Relaxed structures: Y2Sc2GaN5

Biaxial strain was applied to Y2Sc2GaN5 in the (0001) plane. Positive strain is tensile. The atoms and the rest of the lattice relaxed, so that the only stress is the imposed one.

Y2Sc2GaN5 (R3m), -1% biaxial strain in the (0001) plane, relaxed in PBEsol (VASP):
{"group": "R3m", "cell": {"a": 3.23, "c": 39.424}, "sites": [["Ga", "3a", 0, 0, 0.2013], ["N", "3a", 0, 0, 0.1002], ["N", "3a", 0, 0, 0.2953], ["N", "3a", 0, 0, 0.5056], ["N", "3a", 0, 0, 0.7018], ["N", "3a", 0, 0, 0.898], ["Sc", "3a", 0, 0, 0.4007], ["Sc", "3a", 0, 0, 0.5957], ["Y", "3a", 0, 0, 0.8032], ["Y", "3a", 0, 0, 0.9982]]}

Y2Sc2GaN5 (R3m), -2% biaxial strain in the (0001) plane, relaxed in PBEsol (VASP):
{"group": "R3m", "cell": {"a": 3.197, "c": 39.627}, "sites": [["Ga", "3a", 0, 0, 0.2013], ["N", "3a", 0, 0, 0.1001], ["N", "3a", 0, 0, 0.2952], ["N", "3a", 0, 0, 0.5057], ["N", "3a", 0, 0, 0.7019], ["N", "3a", 0, 0, 0.8979], ["Sc", "3a", 0, 0, 0.4007], ["Sc", "3a", 0, 0, 0.5957], ["Y", "3a", 0, 0, 0.8032], ["Y", "3a", 0, 0, 0.9982]]}

Y2Sc2GaN5 (R3m), -3% biaxial strain in the (0001) plane, relaxed in PBEsol (VASP):
{"group": "R3m", "cell": {"a": 3.165, "c": 39.831}, "sites": [["Ga", "3a", 0, 0, 0.7986], ["N", "3a", 0, 0, 0.1022], ["N", "3a", 0, 0, 0.2981], ["N", "3a", 0, 0, 0.4942], ["N", "3a", 0, 0, 0.7048], ["N", "3a", 0, 0, 0.9], ["Sc", "3a", 0, 0, 0.4043], ["Sc", "3a", 0, 0, 0.5993], ["Y", "3a", 0, 0, 0.0017], ["Y", "3a", 0, 0, 0.1968]]}

Y2Sc2GaN5 (R3m), -3% biaxial strain in the (0001) plane, other dimensions held, relaxed in PBEsol (VASP):
{"group": "R3m", "cell": {"a": 3.165, "c": 39.221}, "sites": [["Ga", "3a", 0, 0, 0.7986], ["N", "3a", 0, 0, 0.1022], ["N", "3a", 0, 0, 0.2981], ["N", "3a", 0, 0, 0.4941], ["N", "3a", 0, 0, 0.7049], ["N", "3a", 0, 0, 0.8999], ["Sc", "3a", 0, 0, 0.4044], ["Sc", "3a", 0, 0, 0.5993], ["Y", "3a", 0, 0, 0.0018], ["Y", "3a", 0, 0, 0.1967]]}
